Relaxed structures: ZrTe2

In ZrTe2, one Zr atom in 9 was replaced by Pd or Ba. All runs used one cell of 27 atoms, in which the atoms and the lattice relaxed.

Pd substituting for Zr in ZrTe2 (P-3m1), 1 in 9, relaxed in r2SCAN+rVV10 (our DFT code):
{"group": "R-3m", "cell": {"a": 11.898, "c": 20.224}, "sites": [["Pd", "3a", 0, 0, 0], ["Te", "18h", 0.1065, 0.213, 0.9161], ["Te", "18h", 0.1107, 0.2214, 0.2448], ["Te", "18h", 0.1111, 0.2221, 0.5786], ["Zr", "6c", 0, 0, 0.3335], ["Zr", "18f", 0, 0.3337, 0]]}

Pd substituting for Zr in ZrTe2 (P-3m1), 1 in 9, relaxed in rVV10 (our DFT code):
{"group": "R-3m", "cell": {"a": 12.009, "c": 20.15}, "sites": [["Pd", "3a", 0, 0, 0], ["Te", "18h", 0.108, 0.2159, 0.9137], ["Te", "18h", 0.1105, 0.2211, 0.2432], ["Te", "18h", 0.1111, 0.5555, 0.2436], ["Zr", "6c", 0, 0, 0.3337], ["Zr", "18f", 0, 0.3338, 0]]}

Pd substituting for Zr in ZrTe2 (P-3m1), 1 in 9, relaxed in rev-vdW-DF2 (CP2K):
{"group": "R-3m", "cell": {"a": 11.911, "c": 20.319}, "sites": [["Pd", "3a", 0, 0, 0], ["Te", "18h", 0.1077, 0.2154, 0.9149], ["Te", "18h", 0.1106, 0.2212, 0.2439], ["Te", "18h", 0.111, 0.222, 0.5778], ["Zr", "6c", 0, 0, 0.3336], ["Zr", "18f", 0, 0.3343, 0]]}

Ba substituting for Zr in ZrTe2 (P-3m1), 1 in 9, relaxed in r2SCAN+rVV10 (our DFT code):
{"group": "R-3m", "cell": {"a": 12.306, "c": 19.861}, "sites": [["Ba", "3a", 0, 0, 0], ["Te", "18h", 0.0792, 0.5396, 0.5763], ["Te", "18h", 0.1089, 0.2178, 0.246], ["Te", "18h", 0.111, 0.2219, 0.579], ["Zr", "6c", 0, 0, 0.3354], ["Zr", "18f", 0, 0.3387, 0]]}

Ba substituting for Zr in ZrTe2 (P-3m1), 1 in 9, relaxed in rVV10 (our DFT code):
{"group": "R-3m", "cell": {"a": 12.416, "c": 19.933}, "sites": [["Ba", "3a", 0, 0, 0], ["Te", "18h", 0.0799, 0.5399, 0.5755], ["Te", "18h", 0.109, 0.218, 0.2447], ["Te", "18h", 0.1109, 0.2218, 0.578], ["Zr", "6c", 0, 0, 0.3352], ["Zr", "18f", 0, 0.339, 0]]}

Ba substituting for Zr in ZrTe2 (P-3m1), 1 in 9, relaxed in rev-vdW-DF2 (CP2K):
{"group": "R-3m", "cell": {"a": 12.287, "c": 20.123}, "sites": [["Ba", "3a", 0, 0, 0], ["Te", "18h", 0.0802, 0.5401, 0.5757], ["Te", "18h", 0.1092, 0.2183, 0.2456], ["Te", "18h", 0.111, 0.222, 0.5786], ["Zr", "6c", 0, 0, 0.3354], ["Zr", "18f", 0, 0.3383, 0]]}
